Relaxed structures from a DFT study of Sb on Al's site in AlF3 (R-3c)

They can include metastable forms and reference structures, such as a clean host or a free molecule. Learned potentials proposed many of the starting structures, and made any amorphous part.

A periodic cell (Al15F48Sb, charge -3, atomic moments summing to 0.5 μB), relaxed in r2SCAN:
64
Lattice="-4.884 -8.4593 0 -9.768 0 0 -4.884 -2.8198 -8.323" pbc="T T T"
Al -12.283 -7.021 -8.29
Al -9.827 -2.901 -8.284
F -14.256 -9.938 -7.25
F -16.04 -8.097 -7.261
F -6.943 -5.722 -7.285
F -11.828 -5.623 -7.257
F -6.671 -3.246 -7.284
F -11.232 -7.959 -7.196
F -13.675 -7.414 -7.22
F -8.764 -7.293 -7.23
F -8.948 -4.044 -7.197
F -11.262 -3.159 -7.248
F -13.773 -4.053 -7.109
F -8.308 -9.607 -6.869
Al -9.643 -8.608 -6.312
Al -14.678 -8.513 -6.229
Al -7.391 -4.337 -6.232
Al -12.346 -4.227 -6.239
F -10.782 -9.662 -5.325
F -15.74 -9.546 -5.224
F -13.25 -8.893 -5.224
F -15.067 -7.13 -5.152
F -10.194 -7.097 -5.201
F -8.358 -5.394 -5.166
F -5.936 -4.674 -5.196
F -10.831 -4.609 -5.197
F -13.208 -5.39 -5.088
F -12.702 -2.871 -5.093
F -7.815 -2.932 -5.125
F -8.496 -8.696 -4.819
Al -9.81 -5.699 -4.161
Al -7.307 -1.466 -4.212
Al -4.904 -5.708 -4.108
Al -2.492 -1.432 -4.13
F -11.658 -8.456 -3.344
F -6.399 -6.033 -3.185
F -4.525 -4.24 -3.151
F -11.188 -2.575 -3.245
F -6.271 -2.48 -3.184
F -6.883 -8.528 -3.093
F -13.613 -6.794 -3.115
F -8.787 -6.732 -3.058
F -11.217 -6.021 -3.127
F -9.378 -4.26 -3.121
F -8.722 -1.791 -3.128
F -3.84 -1.827 -2.995
Al -12.143 -7.188 -2.09
Al -4.923 -2.873 -2.057
Al -9.833 -2.8 -2.063
Al -7.346 -7.116 -1.997
F -12.834 -8.461 -1.223
F -10.634 -7.415 -1.092
F -4.925 -5.64 -1.087
F -10.831 -3.969 -1.077
F -6.127 -3.695 -1.086
F -10.458 -1.523 -1.148
F -8.42 -8.265 -1.027
F -12.395 -5.778 -1.003
F -7.889 -5.571 -1.035
F -3.517 -3.285 -1.036
F -8.467 -3.15 -0.967
F -5.351 -1.454 -1.033
Sb -5.444 -7.482 -0.293
Al -12.235 -4.321 -0.005

A periodic cell (Al37F114Sb, charge -1, atomic moments summing to 0.6 μB), relaxed in r2SCAN:
152
Lattice="0 0 -12.4844 7.326 9.8692 4.1615 12.21 -1.4099 -4.1615" pbc="T T T"
F 12.769 0.051 -15.549
Al 12.226 1.348 -14.594
F 6.322 0.325 -13.501
F 11.17 0.329 -13.505
F 8.744 1.054 -13.515
F 13.641 1.11 -13.457
F 11.778 2.789 -13.537
F 16.018 5.189 -13.509
Al 4.854 -0.01 -12.491
Al 9.753 -0.015 -12.473
Al 12.203 4.194 -12.505
F 3.417 -0.391 -11.468
F 5.888 3.875 -11.451
F 10.766 3.882 -11.464
F 12.621 5.618 -11.46
F 10.769 -1.069 -11.422
F 8.321 -0.306 -11.395
F 5.275 1.392 -11.43
F 10.181 1.403 -11.44
F 8.33 3.145 -11.441
F 3.44 3.164 -11.429
F 13.226 3.151 -11.449
F 15.67 3.868 -11.425
F 15.582 7.362 -11.392
F 17.915 8.247 -11.172
Al 4.864 2.817 -10.406
Al 9.774 2.811 -10.41
Al 14.654 2.804 -10.404
Al 12.214 7.033 -10.418
Al 17.021 7.045 -10.319
F 2.04 -0.026 -9.357
F 6.863 0.001 -9.372
F 11.8 -0.001 -9.37
F 3.872 1.75 -9.355
F 13.651 1.74 -9.364
F 8.747 1.754 -9.375
F 6.313 2.488 -9.388
F 11.236 2.492 -9.411
F 9.365 4.211 -9.358
F 11.227 5.948 -9.37
F 8.816 6.662 -9.385
F 13.64 6.687 -9.371
F 11.79 8.446 -9.379
F 4.5 4.218 -9.342
F 14.211 4.203 -9.348
F 16.06 5.915 -9.326
F 6.328 6.015 -9.345
F 16.54 8.389 -9.195
Al 7.298 1.426 -8.353
Al 2.429 1.401 -8.334
Al 12.207 1.411 -8.333
Al 9.807 5.619 -8.309
Al 14.625 5.616 -8.305
Al 4.89 5.655 -8.302
F 10.694 1.145 -7.406
F 3.451 0.334 -7.289
F 13.227 0.348 -7.298
F 8.279 0.352 -7.336
F 1.009 1.05 -7.284
F 5.876 1.088 -7.296
F 2.875 2.795 -7.26
F 7.739 2.829 -7.298
F 12.635 2.809 -7.282
F 10.783 4.511 -7.283
F 5.916 4.583 -7.278
F 15.637 4.552 -7.254
F 8.362 5.297 -7.283
F 13.193 5.291 -7.28
F 15.04 7.039 -7.281
F 13.2 8.79 -7.285
F 5.283 7.036 -7.208
F 10.299 6.97 -7.232
F 8.305 8.407 -7.093
Al 4.883 0.002 -6.256
Al 9.709 0.07 -6.316
Al 7.348 4.237 -6.241
Al 12.208 4.209 -6.23
Al 9.785 8.393 -6.198
Al 14.633 8.459 -6.246
F 11.19 -0.169 -5.423
F 9.302 1.492 -5.275
F 8.652 -0.885 -5.225
F 6.269 -0.34 -5.18
F 4.464 1.418 -5.217
F 14.26 1.41 -5.224
F 6.332 3.162 -5.206
F 11.208 3.156 -5.186
F 3.89 3.899 -5.208
F 8.766 3.913 -5.188
F 13.652 3.886 -5.217
F 6.926 5.638 -5.198
F 11.792 5.627 -5.194
F 16.676 5.632 -5.2
F 13.643 7.375 -5.2
F 18.518 7.395 -5.204
F 11.242 8.128 -5.189
F 16.058 8.093 -5.215
F 6.288 8.084 -5.142
F 8.863 7.316 -5.038
Al 4.9 2.824 -4.176
Al 9.77 2.806 -4.155
Al 14.632 2.801 -4.158
Al 12.219 7.039 -4.152
Al 17.092 7.049 -4.159
Al 7.334 7.035 -4.137
F 2.956 0.048 -3.244
F 3.46 2.522 -3.151
F 17.461 8.519 -3.202
F 7.721 -0.019 -3.09
F 5.893 1.748 -3.124
F 10.764 1.732 -3.131
F 8.329 2.462 -3.119
F 13.21 2.529 -3.112
F 5.314 4.228 -3.122
F 10.18 4.219 -3.116
F 15.072 4.229 -3.143
F 8.302 5.943 -3.066
F 13.228 5.978 -3.118
F 5.889 6.684 -3.105
F 10.786 6.692 -3.115
F 15.68 6.679 -3.117
F 7.736 8.442 -3.094
F 12.654 8.459 -3.128
Al 2.496 1.422 -2.123
Al 7.318 1.391 -2.072
Al 4.877 5.626 -2.068
Al 9.764 5.624 -2.076
Al 14.658 5.622 -2.08
Al 7.322 9.865 -2.081
F 1.678 0.249 -1.174
F 3.965 1.112 -1.091
F 13.614 4.562 -1.062
F 14.262 7.052 -1.056
F 11.204 8.763 -1.098
F 8.761 9.521 -1.056
F 6.897 2.806 -1.041
F 8.762 4.546 -1.027
F 3.878 4.558 -1.026
F 6.316 5.283 -1.032
F 11.192 5.283 -1.043
F 9.36 7.038 -1.044
F 17.503 7.161 -0.96
Al 7.323 4.207 -0.003
Al 9.801 8.469 -0.028
Al 14.654 8.456 0.002
F 7.762 5.606 1.042
F 5.952 7.383 0.981
F 10.786 7.388 1.03
F 8.379 8.109 1.001
F 13.199 8.105 1.019
Al 7.366 7.027 2.049
Sb 7.08 9.293 3.76

A periodic cell (Al15F48Sb, charge +2), relaxed in HSE06:
64
Lattice="-4.884 -8.4593 0 -9.768 0 0 -4.884 -2.8198 -8.323" pbc="T T T"
F -14.293 -9.885 -7.279
F -11.128 -8.159 -7.34
F -16.065 -8.056 -7.277
F -13.595 -7.436 -7.279
F -6.906 -5.56 -7.341
F -11.268 -3.202 -7.343
F -9.161 -9.872 -7.242
F -8.74 -7.382 -7.235
F -11.787 -5.659 -7.234
F -13.733 -4.05 -7.246
F -8.772 -3.879 -7.233
F -6.406 -3 -7.246
Al -14.65 -8.459 -6.241
Al -9.792 -8.341 -6.158
Al -12.092 -4.266 -6.158
Al -7.412 -4.311 -6.159
F -10.787 -9.527 -5.259
F -5.887 -4.58 -5.262
F -12.623 -2.81 -5.261
F -15.7 -9.485 -5.202
F -13.235 -8.857 -5.204
F -15.012 -7.036 -5.202
F -10.319 -6.986 -5.192
F -8.321 -5.444 -5.19
F -10.656 -4.485 -5.19
F -8.384 -8.764 -5.149
F -13.162 -5.272 -5.147
F -7.747 -2.88 -5.149
Al -14.65 -5.64 -4.163
Al -9.766 -5.64 -4.163
Al -12.208 -1.41 -4.163
Al -7.324 -1.41 -4.163
F -11.784 -8.399 -3.176
F -6.369 -6.007 -3.178
F -11.147 -2.515 -3.177
F -6.908 -8.469 -3.064
F -8.876 -6.794 -3.136
F -13.645 -6.699 -3.064
F -11.21 -5.834 -3.136
F -9.212 -4.293 -3.134
F -4.52 -4.243 -3.124
F -6.296 -2.422 -3.122
F -8.745 -1.752 -3.066
F -3.832 -1.794 -3.124
Al -12.119 -6.968 -2.167
Al -7.44 -7.013 -2.167
Al -9.739 -2.938 -2.167
Al -4.882 -2.82 -2.085
F -13.126 -8.279 -1.08
F -10.76 -7.4 -1.092
F -5.798 -7.229 -1.08
F -7.745 -5.62 -1.091
F -10.792 -3.897 -1.09
F -10.37 -1.407 -1.083
F -8.264 -8.077 -0.983
F -12.626 -5.72 -0.984
F -5.936 -3.843 -1.046
F -3.467 -3.224 -1.049
F -8.403 -3.12 -0.985
F -5.239 -1.394 -1.047
Al -12.208 -4.23 -0.001
Al -7.324 -4.23 -0.001
Sb -9.767 -0.001 0.001
Al -4.882 0 -0.001

A periodic cell (Al15F48Sb, charge +1, net moment 1 μB), relaxed in HSE06:
64
Lattice="-4.884 -8.4593 0 -9.768 0 0 -4.884 -2.8198 -8.323" pbc="T T T"
F -14.28 -9.89 -7.275
F -11.138 -8.159 -7.342
F -16.07 -8.072 -7.275
F -13.601 -7.431 -7.278
F -6.901 -5.574 -7.343
F -11.257 -3.2 -7.344
F -9.127 -9.783 -7.187
F -8.738 -7.338 -7.236
F -11.747 -5.688 -7.233
F -13.669 -4.129 -7.187
F -8.812 -3.907 -7.234
F -6.504 -3.016 -7.183
Al -14.649 -8.463 -6.246
Al -9.768 -8.375 -6.183
Al -12.128 -4.276 -6.184
Al -7.399 -4.281 -6.183
F -10.79 -9.541 -5.26
F -5.877 -4.581 -5.262
F -12.627 -2.806 -5.265
F -15.696 -9.489 -5.209
F -13.236 -8.858 -5.212
F -15.012 -7.042 -5.212
F -10.289 -7.008 -5.201
F -8.322 -5.417 -5.201
F -10.683 -4.508 -5.201
F -8.373 -8.736 -5.11
F -13.139 -5.301 -5.107
F -7.785 -2.893 -5.107
Al -14.649 -5.644 -4.167
Al -9.765 -5.644 -4.168
Al -12.207 -1.414 -4.167
Al -7.324 -1.414 -4.166
F -11.747 -8.396 -3.224
F -6.394 -5.984 -3.229
F -11.158 -2.555 -3.227
F -6.903 -8.481 -3.07
F -8.848 -6.78 -3.135
F -13.653 -6.706 -3.071
F -11.209 -5.871 -3.136
F -9.24 -4.281 -3.136
F -4.518 -4.246 -3.12
F -6.295 -2.43 -3.121
F -3.834 -1.8 -3.125
F -8.743 -1.745 -3.07
Al -12.129 -7.006 -2.151
Al -7.403 -7.009 -2.152
Al -9.764 -2.916 -2.152
Al -4.881 -2.824 -2.087
F -13.021 -8.268 -1.143
F -10.714 -7.379 -1.101
F -5.862 -7.148 -1.149
F -7.786 -5.596 -1.103
F -10.793 -3.956 -1.101
F -5.93 -3.855 -1.055
F -3.461 -3.216 -1.058
F -10.414 -1.514 -1.146
F -5.249 -1.396 -1.059
F -8.27 -8.086 -0.989
F -12.63 -5.714 -0.991
F -8.395 -3.127 -0.992
Al -12.207 -4.234 -0.005
Al -7.324 -4.233 -0.006
Sb -9.769 -0.004 -0.007
Al -4.88 -0.003 -0.006

A periodic cell (Al15F48Sb), relaxed in HSE06:
64
Lattice="-4.884 -8.4593 0 -9.768 0 0 -4.884 -2.8198 -8.323" pbc="T T T"
F -16.076 -8.094 -7.253
F -11.174 -8.13 -7.327
F -13.62 -7.408 -7.254
F -6.903 -5.613 -7.325
F -11.221 -3.177 -7.328
F -14.253 -9.88 -7.25
F -8.742 -7.339 -7.237
F -11.75 -5.677 -7.236
F -8.806 -3.905 -7.238
F -9.143 -9.763 -7.133
F -13.653 -4.124 -7.125
F -6.509 -3.034 -7.13
Al -14.649 -8.459 -6.232
Al -9.772 -8.405 -6.196
Al -12.158 -4.253 -6.195
Al -7.368 -4.261 -6.195
F -10.808 -9.547 -5.253
F -5.861 -4.586 -5.25
F -12.63 -2.782 -5.255
F -15.696 -9.474 -5.194
F -13.245 -8.856 -5.195
F -15.005 -7.042 -5.197
F -10.27 -7.011 -5.216
F -8.324 -5.391 -5.215
F -10.701 -4.517 -5.216
F -8.379 -8.718 -5.07
F -13.124 -5.302 -5.066
F -7.794 -2.897 -5.07
Al -7.324 -9.861 -4.152
Al -14.641 -5.644 -4.15
Al -9.765 -5.64 -4.188
Al -7.332 -1.414 -4.151
F -11.7 -8.375 -3.285
F -6.428 -5.95 -3.283
F -11.167 -2.599 -3.29
F -8.836 -6.767 -3.151
F -11.206 -5.881 -3.151
F -9.253 -4.272 -3.15
F -4.526 -4.244 -3.097
F -6.293 -2.417 -3.1
F -3.828 -1.8 -3.1
F -6.893 -8.467 -3.048
F -13.65 -6.717 -3.048
F -8.755 -1.737 -3.048
Al -12.088 -7.031 -2.136
Al -7.398 -6.956 -2.135
Al -9.812 -2.932 -2.138
Al -4.882 -2.819 -2.068
F -12.763 -8.312 -1.155
F -5.949 -6.908 -1.154
F -10.585 -1.703 -1.161
F -10.601 -7.31 -1.118
F -7.896 -5.526 -1.12
F -10.797 -4.078 -1.119
F -5.234 -1.381 -1.053
F -8.247 -8.069 -0.978
F -12.63 -5.738 -0.979
F -5.951 -3.84 -1.05
F -3.463 -3.232 -1.048
F -8.423 -3.108 -0.978
Sb -14.647 -8.464 -0.13
Al -9.742 -8.442 0
Al -12.205 -4.259 0
Al -7.352 -4.216 -0.001

A periodic cell (Al15F48Sb, charge -1, net moment 1 μB), relaxed in HSE06:
64
Lattice="-4.884 -8.4593 0 -9.768 0 0 -4.884 -2.8198 -8.323" pbc="T T T"
Al -14.617 -11.262 -8.315
Al -17.093 -7.079 -8.311
Al -12.234 -7.036 -8.313
F -11.206 -8.126 -7.303
F -6.898 -5.65 -7.293
F -11.185 -3.152 -7.296
F -14.226 -9.88 -7.235
F -9.043 -9.63 -7.223
F -16.088 -8.115 -7.236
F -13.629 -7.391 -7.236
F -8.763 -7.248 -7.239
F -11.663 -5.71 -7.236
F -13.568 -4.256 -7.244
F -8.878 -3.971 -7.243
F -6.683 -3.019 -7.218
Al -14.649 -8.461 -6.225
Al -9.752 -8.431 -6.242
Al -12.184 -4.255 -6.245
Al -7.362 -4.233 -6.239
F -5.861 -4.575 -5.253
F -12.637 -2.788 -5.254
F -15.686 -9.481 -5.181
F -10.801 -9.549 -5.246
F -13.246 -8.847 -5.178
F -15.013 -7.049 -5.183
F -10.248 -7.036 -5.217
F -8.32 -5.358 -5.214
F -10.736 -4.528 -5.215
F -8.369 -8.71 -5.06
F -13.131 -5.307 -5.073
F -7.81 -2.896 -5.056
Al -7.333 -9.858 -4.156
Al -14.636 -5.635 -4.157
Al -9.767 -5.642 -4.214
Al -7.333 -1.426 -4.151
F -6.407 -5.949 -3.264
F -11.18 -2.573 -3.255
F -11.728 -8.403 -3.237
F -8.817 -6.746 -3.165
F -11.201 -5.914 -3.169
F -9.288 -4.268 -3.161
F -4.516 -4.236 -3.1
F -6.293 -2.432 -3.1
F -3.84 -1.794 -3.104
F -6.909 -8.454 -3.039
F -13.629 -6.701 -3.04
F -8.761 -1.766 -3.035
Al -12.067 -7.028 -2.099
Al -7.406 -6.936 -2.11
Al -9.827 -2.952 -2.102
Al -4.881 -2.818 -2.063
F -10.52 -7.251 -1.127
F -7.974 -5.496 -1.123
F -10.784 -4.175 -1.122
F -5.945 -3.859 -1.062
F -3.447 -3.214 -1.062
F -5.253 -1.371 -1.069
F -12.581 -8.253 -0.98
F -8.255 -8.085 -0.99
F -6.049 -6.769 -1.038
F -12.641 -5.708 -0.994
F -8.4 -3.118 -0.99
F -10.657 -1.882 -1.009
Sb -14.645 -8.469 -0.43

A periodic cell (Al15F48Sb, charge -4), relaxed in HSE06:
64
Lattice="-4.884 -8.4593 0 -9.768 0 0 -4.884 -2.8198 -8.323" pbc="T T T"
Al -9.882 -2.839 -8.268
Sb -18.734 -10.482 -7.787
F -7.069 -5.489 -7.366
F -14.407 -9.866 -7.263
F -11.232 -8.074 -7.321
F -13.607 -7.521 -7.295
F -8.738 -7.315 -7.289
F -11.862 -5.684 -7.269
F -11.234 -3.426 -7.31
F -15.958 -7.674 -7.168
F -8.841 -3.801 -7.191
F -16.972 -9.676 -7.143
F -14.17 -5.043 -7.143
F -6.469 -3.029 -7.127
Al -12.797 -4.197 -6.553
Al -9.786 -8.495 -6.299
Al -14.7 -8.45 -6.233
Al -7.338 -4.16 -6.222
F -13.242 -8.9 -5.33
F -10.175 -7.065 -5.251
F -10.817 -9.544 -5.198
F -8.347 -5.281 -5.181
F -10.769 -4.579 -5.188
F -15.662 -9.437 -5.091
F -8.396 -8.758 -5.098
F -14.937 -7.085 -5.089
F -5.937 -4.62 -5.13
F -12.666 -2.86 -5.138
F -7.765 -2.858 -5.053
F -13.192 -5.241 -4.988
Al -12.242 -9.816 -4.155
Al -9.88 -5.604 -4.16
Al -2.485 -1.436 -4.179
Al -4.883 -5.655 -4.088
F -11.864 -8.253 -3.447
F -8.846 -1.736 -3.26
F -6.394 -5.997 -3.18
F -11.266 -2.52 -3.174
F -7.025 -8.492 -3.086
F -8.793 -6.691 -3.138
F -11.2 -5.996 -3.091
F -9.38 -4.191 -3.092
F -4.569 -4.227 -3.057
F -6.339 -2.392 -3.076
F -3.93 -1.775 -3.132
F -13.744 -6.722 -2.935
Al -7.402 -7.047 -2.057
Al -4.922 -2.802 -2.067
Al -9.806 -2.716 -2.078
Al -12.443 -7.371 -1.813
F -7.598 -0.63 -1.455
F -10.283 -1.363 -1.219
F -10.788 -7.409 -1.051
F -6.074 -7.234 -1.062
F -7.859 -5.556 -1.106
F -12.493 -5.52 -1.071
F -8.336 -3.162 -1.108
F -3.475 -3.154 -1.093
F -8.456 -8.066 -0.997
F -5.931 -3.86 -1.037
F -10.775 -3.814 -1.037
F -5.213 -1.437 -1.014
Al -7.389 -4.203 -0.016
Al -2.431 -4.152 -0.016

A periodic cell (Al15F48Sb, charge +2), relaxed in DD-RSH-CAM:
64
Lattice="-4.884 -8.4593 0 -9.768 0 0 -4.884 -2.8198 -8.323" pbc="T T T"
F -11.059 -8.06 -7.361
F -7.025 -5.549 -7.361
F -11.216 -3.311 -7.361
F -14.439 -9.885 -7.281
F -15.991 -7.93 -7.28
F -13.523 -7.563 -7.282
F -6.351 -3.106 -7.251
F -9.279 -9.867 -7.247
F -8.669 -7.477 -7.213
F -11.906 -5.674 -7.209
F -13.67 -3.95 -7.25
F -8.725 -3.769 -7.21
Al -14.65 -8.459 -6.241
Al -9.787 -8.343 -6.16
Al -12.096 -4.269 -6.159
Al -7.415 -4.307 -6.159
F -10.858 -9.438 -5.28
F -5.928 -4.688 -5.284
F -12.508 -2.792 -5.284
F -15.775 -9.358 -5.204
F -13.308 -8.985 -5.206
F -14.864 -7.034 -5.206
F -10.215 -6.991 -5.189
F -8.37 -5.352 -5.186
F -10.712 -4.573 -5.187
F -8.458 -8.864 -5.127
F -13.212 -5.158 -5.127
F -7.624 -2.895 -5.128
Al -14.65 -5.64 -4.162
Al -9.766 -5.64 -4.162
Al -12.208 -1.41 -4.163
Al -7.324 -1.41 -4.162
F -11.906 -8.384 -3.198
F -6.321 -6.12 -3.199
F -11.074 -2.416 -3.198
F -8.82 -6.707 -3.137
F -11.163 -5.928 -3.138
F -9.317 -4.289 -3.136
F -4.668 -4.244 -3.12
F -6.224 -2.294 -3.12
F -3.757 -1.921 -3.122
F -7.024 -8.488 -3.041
F -13.604 -6.59 -3.042
F -8.674 -1.842 -3.046
Al -12.119 -6.973 -2.165
Al -7.435 -7.01 -2.166
Al -9.744 -2.936 -2.165
Al -4.882 -2.82 -2.084
F -13.18 -8.175 -1.075
F -10.806 -7.509 -1.116
F -5.861 -7.329 -1.076
F -7.626 -5.605 -1.116
F -10.863 -3.802 -1.112
F -10.253 -1.412 -1.078
F -8.315 -7.969 -0.964
F -12.507 -5.73 -0.964
F -6.008 -3.716 -1.043
F -3.541 -3.348 -1.045
F -8.473 -3.219 -0.964
F -5.092 -1.395 -1.045
Sb -14.644 -8.456 -0.007
Al -12.208 -4.23 -0.001
Al -7.324 -4.23 -0.001
Al -4.882 0 -0.001

A periodic cell (Al15F48Sb, charge +1, net moment 1 μB), relaxed in DD-RSH-CAM:
64
Lattice="-4.884 -8.4593 0 -9.768 0 0 -4.884 -2.8198 -8.323" pbc="T T T"
F -11.074 -8.066 -7.358
F -7.014 -5.565 -7.358
F -11.209 -3.302 -7.36
F -14.422 -9.886 -7.281
F -15.996 -7.951 -7.282
F -13.534 -7.556 -7.285
F -9.238 -9.786 -7.167
F -8.666 -7.427 -7.208
F -11.861 -5.706 -7.205
F -13.615 -4.029 -7.166
F -8.772 -3.8 -7.206
F -6.446 -3.113 -7.163
Al -14.649 -8.463 -6.246
Al -9.767 -8.37 -6.177
Al -12.125 -4.279 -6.177
Al -7.404 -4.282 -6.176
F -10.861 -9.449 -5.276
F -5.921 -4.69 -5.278
F -12.51 -2.79 -5.28
F -15.767 -9.363 -5.209
F -13.308 -8.981 -5.212
F -14.868 -7.042 -5.213
F -10.192 -7.01 -5.193
F -8.368 -5.331 -5.192
F -10.735 -4.592 -5.193
F -8.44 -8.832 -5.092
F -13.188 -5.195 -5.089
F -7.668 -2.903 -5.09
Al -14.649 -5.644 -4.166
Al -9.765 -5.644 -4.167
Al -12.207 -1.414 -4.167
Al -7.324 -1.414 -4.166
F -11.863 -8.386 -3.242
F -6.345 -6.091 -3.247
F -11.092 -2.459 -3.244
F -7.02 -8.497 -3.054
F -8.796 -6.698 -3.141
F -13.609 -6.598 -3.056
F -11.163 -5.958 -3.143
F -9.338 -4.278 -3.142
F -4.662 -4.245 -3.12
F -6.223 -2.306 -3.121
F -3.764 -1.924 -3.125
F -8.671 -1.839 -3.057
Al -12.127 -7.006 -2.156
Al -7.404 -7.007 -2.157
Al -9.765 -2.918 -2.157
Al -4.881 -2.824 -2.087
F -13.079 -8.172 -1.162
F -5.914 -7.245 -1.168
F -10.302 -1.51 -1.168
F -10.754 -7.485 -1.129
F -7.673 -5.578 -1.131
F -10.865 -3.866 -1.128
F -3.535 -3.336 -1.052
F -5.107 -1.401 -1.053
F -8.319 -7.985 -0.973
F -12.516 -5.722 -0.976
F -5.997 -3.73 -1.048
F -8.458 -3.221 -0.976
Al -12.207 -4.234 -0.006
Al -7.324 -4.233 -0.006
Sb -9.767 -0.005 -0.013
Al -4.88 -0.004 -0.006

A periodic cell (Al15F48Sb), relaxed in DD-RSH-CAM:
64
Lattice="-4.884 -8.4593 0 -9.768 0 0 -4.884 -2.8198 -8.323" pbc="T T T"
F -11.103 -8.044 -7.359
F -7.013 -5.595 -7.358
F -11.181 -3.28 -7.359
F -14.397 -9.88 -7.254
F -16.006 -7.97 -7.257
F -13.549 -7.532 -7.259
F -8.674 -7.438 -7.214
F -11.869 -5.687 -7.212
F -8.755 -3.797 -7.214
F -9.252 -9.791 -7.104
F -13.622 -4.014 -7.094
F -6.427 -3.116 -7.107
Al -14.65 -8.459 -6.232
Al -9.778 -8.405 -6.191
Al -7.364 -4.264 -6.191
Al -12.154 -4.248 -6.188
F -10.884 -9.454 -5.269
F -5.904 -4.7 -5.267
F -12.508 -2.763 -5.271
F -15.771 -9.346 -5.197
F -13.32 -8.985 -5.197
F -14.858 -7.042 -5.2
F -10.188 -7.008 -5.219
F -8.367 -5.32 -5.218
F -10.738 -4.587 -5.218
F -8.452 -8.804 -5.044
F -13.16 -5.195 -5.038
F -7.684 -2.919 -5.043
Al -7.325 -9.856 -4.15
Al -9.765 -5.64 -4.188
Al -14.637 -5.645 -4.148
Al -7.335 -1.417 -4.149
F -11.815 -8.358 -3.31
F -6.385 -6.059 -3.309
F -11.095 -2.506 -3.313
F -8.798 -6.698 -3.155
F -11.166 -5.949 -3.155
F -9.333 -4.273 -3.155
F -4.661 -4.246 -3.095
F -6.226 -2.3 -3.099
F -3.759 -1.919 -3.099
F -7 -8.481 -3.03
F -13.609 -6.618 -3.03
F -8.692 -1.822 -3.032
Al -12.086 -7.033 -2.14
Al -7.4 -6.954 -2.141
Al -9.812 -2.934 -2.142
Al -4.882 -2.819 -2.07
F -12.79 -8.251 -1.158
F -10.621 -7.399 -1.156
F -5.991 -6.959 -1.159
F -7.808 -5.5 -1.157
F -10.864 -4.015 -1.156
F -10.523 -1.713 -1.168
F -5.097 -1.382 -1.052
F -12.535 -5.761 -0.952
F -6.017 -3.721 -1.048
F -3.531 -3.349 -1.049
F -8.274 -7.975 -0.949
F -8.49 -3.179 -0.95
Sb -14.648 -8.462 -0.11
Al -9.737 -8.44 -0.006
Al -12.206 -4.264 -0.006
Al -7.355 -4.213 -0.006

A periodic cell (Al15F48Sb, charge -1, net moment 1 μB), relaxed in DD-RSH-CAM:
64
Lattice="-4.884 -8.4593 0 -9.768 0 0 -4.884 -2.8198 -8.323" pbc="T T T"
Al -14.613 -11.258 -8.316
Al -17.09 -7.082 -8.313
Al -12.238 -7.036 -8.315
F -11.144 -8.048 -7.339
F -6.995 -5.635 -7.328
F -11.149 -3.245 -7.334
F -14.36 -9.877 -7.234
F -9.162 -9.675 -7.19
F -16.021 -8.003 -7.235
F -13.567 -7.504 -7.237
F -8.693 -7.353 -7.219
F -11.786 -5.717 -7.217
F -13.544 -4.134 -7.217
F -8.821 -3.859 -7.22
F -6.583 -3.099 -7.182
Al -14.649 -8.46 -6.217
Al -9.764 -8.442 -6.241
Al -12.187 -4.241 -6.245
Al -7.347 -4.237 -6.237
F -12.514 -2.774 -5.254
F -15.755 -9.362 -5.174
F -10.873 -9.447 -5.239
F -13.316 -8.964 -5.169
F -14.878 -7.048 -5.178
F -10.171 -7.032 -5.233
F -8.36 -5.296 -5.229
F -5.911 -4.687 -5.249
F -10.77 -4.595 -5.23
F -13.171 -5.202 -5.052
F -8.438 -8.799 -5.042
F -7.7 -2.912 -5.036
Al -7.336 -9.855 -4.152
Al -14.631 -5.634 -4.153
Al -9.767 -5.642 -4.233
Al -7.334 -1.431 -4.146
F -6.358 -6.057 -3.269
F -11.113 -2.476 -3.257
F -11.849 -8.396 -3.234
F -8.783 -6.679 -3.178
F -11.158 -5.979 -3.182
F -9.365 -4.274 -3.176
F -4.639 -4.237 -3.095
F -6.23 -2.324 -3.096
F -3.778 -1.904 -3.101
F -7.026 -8.46 -3.023
F -13.576 -6.598 -3.024
F -8.697 -1.869 -3.02
Al -12.053 -7.018 -2.104
Al -7.421 -6.928 -2.114
Al -9.826 -2.971 -2.107
Al -4.88 -2.819 -2.062
F -10.534 -7.328 -1.165
F -7.905 -5.468 -1.163
F -10.841 -4.128 -1.161
F -6.007 -3.753 -1.06
F -3.505 -3.321 -1.062
F -5.129 -1.37 -1.068
F -12.608 -8.174 -0.964
F -8.28 -7.997 -0.96
F -6.099 -6.823 -1.03
F -12.553 -5.729 -0.964
F -8.465 -3.183 -0.958
F -10.578 -1.899 -0.999
Sb -14.653 -8.466 -0.533
